Relaxed structures: AlB5As6

In AlB5As6, every Al atom was replaced by Sc or In. Each began in the structure of AlB5As6, and the atoms and the lattice relaxed within its symmetry.

AlB5As6 (Amm2), unstable to distortion according to a learned potential, relaxed in LDA (SIESTA):
{"group": "Amm2", "cell": {"a": 7.072, "b": 3.457, "c": 18.328}, "sites": [["Al", "2a", 0, 0, 0.3289], ["As", "2a", 0, 0, 0.2058], ["As", "2a", 0, 0, 0.5545], ["As", "2a", 0, 0, 0.9036], ["As", "2b", 0.5, 0, 0.1124], ["As", "2b", 0.5, 0, 0.446], ["As", "2b", 0.5, 0, 0.7791], ["B", "2a", 0, 0, 0.0064], ["B", "2a", 0, 0, 0.6581], ["B", "2b", 0.5, 0, 0.0018], ["B", "2b", 0.5, 0, 0.3354], ["B", "2b", 0.5, 0, 0.6681]]}

ScB5As6 (Amm2), unstable to distortion according to a learned potential, relaxed in LDA (SIESTA):
{"group": "Amm2", "cell": {"a": 4.989, "b": 3.418, "c": 21.764}, "sites": [["As", "2a", 0, 0, 0.214], ["As", "2a", 0, 0, 0.5752], ["As", "2a", 0, 0, 0.9373], ["As", "2b", 0.5, 0, 0.0726], ["As", "2b", 0.5, 0, 0.4312], ["As", "2b", 0.5, 0, 0.7906], ["B", "2a", 0, 0, 0.0281], ["B", "2a", 0, 0, 0.6657], ["B", "2b", 0.5, 0, 0.3423], ["B", "2b", 0.5, 0, 0.6239], ["B", "2b", 0.5, 0, 0.9796], ["Sc", "2a", 0, 0, 0.3396]]}

InB5As6 (Amm2), unstable to distortion according to a learned potential, relaxed in LDA (SIESTA):
{"group": "Amm2", "cell": {"a": 7.058, "b": 3.472, "c": 18.752}, "sites": [["As", "2a", 0, 0, 0.1988], ["As", "2a", 0, 0, 0.5547], ["As", "2a", 0, 0, 0.9104], ["As", "2b", 0.5, 0, 0.1128], ["As", "2b", 0.5, 0, 0.4467], ["As", "2b", 0.5, 0, 0.7794], ["B", "2a", 0, 0, 0.0095], ["B", "2a", 0, 0, 0.6552], ["B", "2b", 0.5, 0, 0.0027], ["B", "2b", 0.5, 0, 0.3363], ["B", "2b", 0.5, 0, 0.6686], ["In", "2a", 0, 0, 0.3248]]}
